Relaxed structures: ZnS

Hydrostatic pressure was applied to ZnS. The atoms and the lattice relaxed at each pressure.

ZnS (P63mc), relaxed in HSE06 (VASP):
{"group": "P6_3mc", "cell": {"a": 3.83, "c": 43.829}, "sites": [["S", "2a", 0, 0, 0.0536], ["S", "2a", 0, 0, 0.2678], ["S", "2b", "1/3", "2/3", 0.125], ["S", "2b", "1/3", "2/3", 0.3392], ["S", "2b", "1/3", "2/3", 0.4822], ["S", "2b", "1/3", "2/3", 0.6964], ["S", "2b", "1/3", "2/3", 0.9108], ["Zn", "2a", 0, 0, 0], ["Zn", "2a", 0, 0, 0.2142], ["Zn", "2b", "1/3", "2/3", 0.0714], ["Zn", "2b", "1/3", "2/3", 0.2856], ["Zn", "2b", "1/3", "2/3", 0.4286], ["Zn", "2b", "1/3", "2/3", 0.6428], ["Zn", "2b", "1/3", "2/3", 0.8571]]}

ZnS (P63mc), at 2.5 GPa, relaxed in HSE06 (VASP):
{"group": "P6_3mc", "cell": {"a": 3.793, "c": 43.401}, "sites": [["S", "2a", 0, 0, 0.0536], ["S", "2a", 0, 0, 0.2678], ["S", "2b", "1/3", "2/3", 0.125], ["S", "2b", "1/3", "2/3", 0.3392], ["S", "2b", "1/3", "2/3", 0.4822], ["S", "2b", "1/3", "2/3", 0.6964], ["S", "2b", "1/3", "2/3", 0.9108], ["Zn", "2a", 0, 0, 0], ["Zn", "2a", 0, 0, 0.2142], ["Zn", "2b", "1/3", "2/3", 0.0714], ["Zn", "2b", "1/3", "2/3", 0.2856], ["Zn", "2b", "1/3", "2/3", 0.4286], ["Zn", "2b", "1/3", "2/3", 0.6428], ["Zn", "2b", "1/3", "2/3", 0.8571]]}

ZnS (P63mc), at 5 GPa, relaxed in HSE06 (VASP):
{"group": "P6_3mc", "cell": {"a": 3.758, "c": 42.994}, "sites": [["S", "2a", 0, 0, 0.0536], ["S", "2a", 0, 0, 0.2678], ["S", "2b", "1/3", "2/3", 0.125], ["S", "2b", "1/3", "2/3", 0.3392], ["S", "2b", "1/3", "2/3", 0.4822], ["S", "2b", "1/3", "2/3", 0.6964], ["S", "2b", "1/3", "2/3", 0.9108], ["Zn", "2a", 0, 0, 0], ["Zn", "2a", 0, 0, 0.2142], ["Zn", "2b", "1/3", "2/3", 0.0714], ["Zn", "2b", "1/3", "2/3", 0.2856], ["Zn", "2b", "1/3", "2/3", 0.4286], ["Zn", "2b", "1/3", "2/3", 0.6428], ["Zn", "2b", "1/3", "2/3", 0.8571]]}

ZnS (P63mc), at 5 GPa, relaxed in PBEsol (VASP):
{"group": "P6_3mc", "cell": {"a": 3.719, "c": 42.524}, "sites": [["S", "2a", 0, 0, 0.0536], ["S", "2a", 0, 0, 0.2678], ["S", "2b", "1/3", "2/3", 0.125], ["S", "2b", "1/3", "2/3", 0.3391], ["S", "2b", "1/3", "2/3", 0.4822], ["S", "2b", "1/3", "2/3", 0.6964], ["S", "2b", "1/3", "2/3", 0.9108], ["Zn", "2a", 0, 0, 0], ["Zn", "2a", 0, 0, 0.2142], ["Zn", "2b", "1/3", "2/3", 0.0714], ["Zn", "2b", "1/3", "2/3", 0.2856], ["Zn", "2b", "1/3", "2/3", 0.4287], ["Zn", "2b", "1/3", "2/3", 0.6428], ["Zn", "2b", "1/3", "2/3", 0.8571]]}

ZnS (P63mc), at 10 GPa, relaxed in HSE06 (VASP):
{"group": "P6_3mc", "cell": {"a": 3.698, "c": 42.323}, "sites": [["S", "2a", 0, 0, 0.0536], ["S", "2a", 0, 0, 0.2678], ["S", "2b", "1/3", "2/3", 0.125], ["S", "2b", "1/3", "2/3", 0.3392], ["S", "2b", "1/3", "2/3", 0.4822], ["S", "2b", "1/3", "2/3", 0.6964], ["S", "2b", "1/3", "2/3", 0.9108], ["Zn", "2a", 0, 0, 0], ["Zn", "2a", 0, 0, 0.2142], ["Zn", "2b", "1/3", "2/3", 0.0714], ["Zn", "2b", "1/3", "2/3", 0.2856], ["Zn", "2b", "1/3", "2/3", 0.4286], ["Zn", "2b", "1/3", "2/3", 0.6428], ["Zn", "2b", "1/3", "2/3", 0.8571]]}

ZnS (P63mc), at 10 GPa, relaxed in PBEsol (VASP):
{"group": "P6_3mc", "cell": {"a": 3.662, "c": 41.901}, "sites": [["S", "2a", 0, 0, 0.0536], ["S", "2a", 0, 0, 0.2678], ["S", "2b", "1/3", "2/3", 0.125], ["S", "2b", "1/3", "2/3", 0.3391], ["S", "2b", "1/3", "2/3", 0.4822], ["S", "2b", "1/3", "2/3", 0.6964], ["S", "2b", "1/3", "2/3", 0.9107], ["Zn", "2a", 0, 0, 0], ["Zn", "2a", 0, 0, 0.2142], ["Zn", "2b", "1/3", "2/3", 0.0714], ["Zn", "2b", "1/3", "2/3", 0.2856], ["Zn", "2b", "1/3", "2/3", 0.4287], ["Zn", "2b", "1/3", "2/3", 0.6428], ["Zn", "2b", "1/3", "2/3", 0.8571]]}
